Crystal record: GaBiTe2 (R-3m)

The starting structure is a calculated one from the Alexandria database (agm002151799).

Method
The geometry is from r2SCAN (our DFT code, 500 eV cutoff) under symmetry constraints. Single-point runs followed with MS2 (VASP). Values from PBEsol (our DFT code) and the machine-learned potential PET-MAD-S 1.6 follow a separate relaxation.

Computing times, on virtual CPUs of a shared AMD EPYC server
Method | k-points | One run
r2SCAN (our DFT code) | 8×8×8 | 43 s on 1 CPU
r2SCAN (VASP) | 8×8×8 | not given
PBEsol (our DFT code) | 8×8×8 | 27 s on 1 CPU
MS2 (VASP) | 8×8×8 | not given
TASK (VASP) | 8×8×8 | not given
HSE06 (VASP) | 4×4×4 | not given
HISS (our DFT code) | 4×4×4 | 39 s on 1 CPU
PET-MAD-S 1.6 | n/a | under 1 s on 1 CPU
One run is the wall time to compute the 4-atom cell from scratch, at fixed geometry with those k-points, plus any analysis of its bands, orbitals and charges, which differs between methods.

Spin-orbit coupling is left out of the properties listed below, though the crystal holds Bi and Te.

Structure
data_GaBiTe2
_symmetry_space_group_name_H-M 'R-3m'
_symmetry_Int_Tables_number 166
_cell_length_a 4.454
_cell_length_b 4.454
_cell_length_c 21.725
_cell_angle_alpha 90
_cell_angle_beta 90
_cell_angle_gamma 120
loop_
_atom_site_label
_atom_site_fract_x
_atom_site_fract_y
_atom_site_fract_z
Ga1 0 0 0.5
Te1 0 0 0.2479
Bi1 0 0 0

Ga has 6 Te at 3.12 Å; Bi has 6 Te at 3.17 Å.

Properties
Property | r2SCAN | PBEsol | PET-MAD-S 1.6 | MS2
Band gap (eV) | 0.30 | 0.00 | n/a | 0.15
Formation energy (eV/atom) | −0.204 | −0.199 | −0.229 | n/a
Volume per atom (Å³) | 31.11 | 29.70 | 30.93 | n/a
Bulk modulus (GPa) | n/a | 39 | 33 | n/a
Harmonic-mean electron mass (m_e) | 0.149 | n/a | n/a | n/a
Shear modulus (GPa) | n/a | 29 | 20 | n/a

In r2SCAN the gap is nearly direct; the valence edge is mainly Te p and Ga s; the conduction edge is mainly Bi p and Te s. TASK in the program VASP disagrees on the harmonic-mean electron mass, giving 0.052 m_e.

Stability
At 0 K, PBEsol finds no imaginary vibration at the zone centre.